Relaxed structures: Nb3IrPt2

Films of Nb3IrPt2 with (110) faces were cut to different thicknesses. Each has the bulk's composition, and bare surfaces. The in-plane lattice was held at the bulk's, and all atoms relaxed.

Nb3IrPt2 (P4/mmm), relaxed in PBEsol:
{"group": "P4/mmm", "cell": {"a": 2.802, "c": 12.036}, "sites": [["Ir", "1d", 0.5, 0.5, 0.5], ["Nb", "1a", 0, 0, 0], ["Nb", "2g", 0, 0, 0.3397], ["Pt", "2h", 0.5, 0.5, 0.1672]]}

The (110) surface of Nb3IrPt2 (P4/mmm), 4.0 Å film, relaxed in r2SCAN:
12
Lattice="12.1044 0 0 0 3.9892 0 0 0 14.9834" pbc="T T F"
Nb 4.17 1.995 6.526
Nb 7.934 1.995 6.526
Pt 2.047 0 6.612
Ir 6.052 0 6.607
Pt 10.057 0 6.612
Nb 0 1.995 6.569
Nb 0 0 8.414
Pt 2.047 1.995 8.372
Ir 6.052 1.995 8.376
Pt 10.057 1.995 8.372
Nb 4.17 0 8.457
Nb 7.934 0 8.457

The (110) surface of Nb3IrPt2 (P4/mmm), 4.0 Å film, relaxed in PBEsol:
12
Lattice="12.0362 0 0 0 3.9626 0 0 0 14.9834" pbc="T T F"
Nb 4.133 1.981 6.535
Nb 7.903 1.981 6.535
Pt 2.034 0 6.619
Ir 6.018 0 6.611
Pt 10.002 0 6.619
Nb 0 1.981 6.572
Nb 0 0 8.411
Nb 4.133 0 8.449
Nb 7.903 0 8.449
Pt 2.034 1.981 8.364
Ir 6.018 1.981 8.372
Pt 10.002 1.981 8.364

The (110) surface of Nb3IrPt2 (P4/mmm), 6.0 Å film, relaxed in r2SCAN:
18
Lattice="12.1044 0 0 0 3.9892 0 0 0 16.9667" pbc="T T F"
Nb 4.237 1.995 6.467
Nb 7.867 1.995 6.467
Pt 1.999 0 6.569
Ir 6.052 0 6.605
Pt 10.106 0 6.569
Nb 0 1.995 6.554
Nb 0 0 8.483
Nb 4.045 0 8.483
Nb 8.06 0 8.483
Pt 2.037 1.995 8.483
Ir 6.052 1.995 8.483
Pt 10.067 1.995 8.483
Pt 1.999 0 10.398
Ir 6.052 0 10.362
Pt 10.106 0 10.398
Nb 0 1.995 10.412
Nb 4.237 1.995 10.5
Nb 7.867 1.995 10.5

The (110) surface of Nb3IrPt2 (P4/mmm), 6.0 Å film, relaxed in PBEsol:
18
Lattice="12.0362 0 0 0 3.9626 0 0 0 16.9667" pbc="T T F"
Nb 4.188 1.981 6.492
Nb 7.849 1.981 6.492
Pt 1.997 0 6.586
Ir 6.018 0 6.613
Pt 10.04 0 6.586
Nb 0 1.981 6.563
Nb 0 0 8.483
Nb 4.027 0 8.483
Nb 8.009 0 8.483
Pt 2.026 1.981 8.483
Ir 6.018 1.981 8.483
Pt 10.01 1.981 8.483
Pt 1.997 0 10.38
Ir 6.018 0 10.354
Pt 10.04 0 10.38
Nb 0 1.981 10.404
Nb 4.188 1.981 10.474
Nb 7.849 1.981 10.474

The (110) surface of Nb3IrPt2 (P4/mmm), 7.9 Å film, relaxed in r2SCAN:
24
Lattice="12.1044 0 0 0 3.9892 0 0 0 18.9501" pbc="T T F"
Nb 0 1.995 6.521
Nb 4.316 1.995 6.453
Nb 7.788 1.995 6.453
Pt 1.996 0 6.579
Ir 6.052 0 6.559
Pt 10.109 0 6.579
Nb 0 0 8.459
Nb 4.04 0 8.451
Nb 8.064 0 8.451
Pt 2.021 1.995 8.466
Ir 6.052 1.995 8.512
Pt 10.084 1.995 8.466
Ir 6.052 0 10.438
Pt 2.021 0 10.484
Pt 10.084 0 10.484
Nb 0 1.995 10.491
Nb 4.04 1.995 10.499
Nb 8.064 1.995 10.499
Nb 0 0 12.429
Pt 1.996 1.995 12.371
Ir 6.052 1.995 12.391
Pt 10.109 1.995 12.371
Nb 4.316 0 12.497
Nb 7.788 0 12.497

The (110) surface of Nb3IrPt2 (P4/mmm), 7.9 Å film, relaxed in PBEsol:
24
Lattice="12.0362 0 0 0 3.9626 0 0 0 18.9501" pbc="T T F"
Nb 0 1.981 6.531
Nb 4.265 1.981 6.483
Nb 7.771 1.981 6.483
Pt 1.995 0 6.598
Ir 6.018 0 6.581
Pt 10.041 0 6.598
Nb 0 0 8.465
Nb 4.016 0 8.465
Nb 8.02 0 8.465
Pt 2.007 1.981 8.472
Ir 6.018 1.981 8.52
Pt 10.029 1.981 8.472
Ir 6.018 0 10.43
Pt 2.007 0 10.478
Pt 10.029 0 10.478
Nb 0 1.981 10.486
Nb 4.016 1.981 10.485
Nb 8.02 1.981 10.485
Nb 0 0 12.419
Pt 1.995 1.981 12.352
Ir 6.018 1.981 12.369
Pt 10.041 1.981 12.352
Nb 4.265 0 12.467
Nb 7.771 0 12.467
